Relaxed structures: GeSi3O8

In GeSi3O8, every Ge atom was replaced by Zr, Sn or Hf. Each began in the structure of GeSi3O8, and the atoms and the lattice relaxed within its symmetry.

SnSi3O8 (C2/m), held on the lattice of GeSi3O8, relaxed in PBEsol (VASP):
{"group": "C2/m", "cell": {"a": 8.487, "b": 5.474, "c": 4.255, "beta": 90.44}, "sites": [["O", "4i", 0.1527, 0, 0.6522], ["O", "4i", 0.1571, 0.5, 0.7115], ["O", "8j", 0.1039, 0.2785, 0.2068], ["Si", "2b", 0, 0.5, 0], ["Si", "4f", 0.25, 0.25, 0.5], ["Sn", "2a", 0, 0, 0]]}
